Crystal record: PtCuAg4 (I422)

This crystal was derived from PtCuAl4 (I422; itself made from Al2Cu by substitution) by replacing Al by Ag.

We optimised the atoms and lattice with plane-wave PBEsol, keeping the symmetry. For comparison we relaxed it with the machine-learned potential PET-MAD-S 1.6.

Computing times, on virtual CPUs of a shared Intel Xeon (Granite Rapids) server
Method | k-points | One run
PBEsol | 10×10×10 | 2.5 min on 1 CPU
r2SCAN | 10×10×10 | 3 min on 1 CPU
PET-MAD-S 1.6 | n/a | under 1 s on 1 CPU
One run is the wall time to compute the 6-atom cell from scratch, at fixed geometry with those k-points, plus any analysis of its bands, orbitals and charges, which differs between methods.

A machine-learned potential finds that this structure, once disturbed, distorts and gains at least 60 meV per atom. The plasma energy is the unscreened one, from the bands' slopes on the Fermi surface, which was sampled on a fine grid of its own, and not on the k-mesh. It is not the plasmon's energy, which is shifted by transitions between bands. Among metals that have been measured, Drude fits to optical data mostly come within 10% of such values for simple and noble metals. They are up to about 40% lower for transition metals and their compounds, and lower still for strongly correlated ones. The mean over directions is a root mean square. Spin-orbit coupling can matter with Pt: in tests on metals with 5d elements, it lowered the plasma energy by 5% typically and 17% at most. The product ρλ of resistivity and mean free path follows from the Fermi surface alone, which was sampled on a fine grid of its own, and not on the k-mesh. It assumes one mean free path λ for all electrons, and gives neither ρ nor λ by itself. The smaller it is, the less resistivity a thin film's or wire's surfaces add. As a guide to real films it is rough: among metals that have been measured, fits to resistivity against thickness match it for some, and are larger for most, at times tenfold. The mean over directions is a harmonic one. Spin-orbit coupling can matter with Pt: in tests on W and Pt, it raised ρλ by 10 to 25%.

Property | Method and value
Formation energy (eV/atom) | PBEsol gives 0.130, PET-MAD-S 1.6 gives 0.106
Volume per atom (Å³) | PBEsol gives 16.53, PET-MAD-S 1.6 gives 17.12
Drude plasma energy (mean over directions), in eV | PBEsol gives 5.98
Resistivity times mean free path, ρλ (mean over directions), in 10⁻¹⁶ Ω m² | PBEsol gives 12.6

It has no band gap in PBEsol.

At 0 K, PBEsol finds almost no stiffness against one strain. In PBEsol it is unstable against its elements.

The crystal is tetragonal, I422 (No. 97), with a = 6.332 Å, c = 4.947 Å. Its sites are Ag 8j (0.155, 0.345, 1/4); Cu 2a (0, 0, 0); Pt 2b (0, 0, 1/2).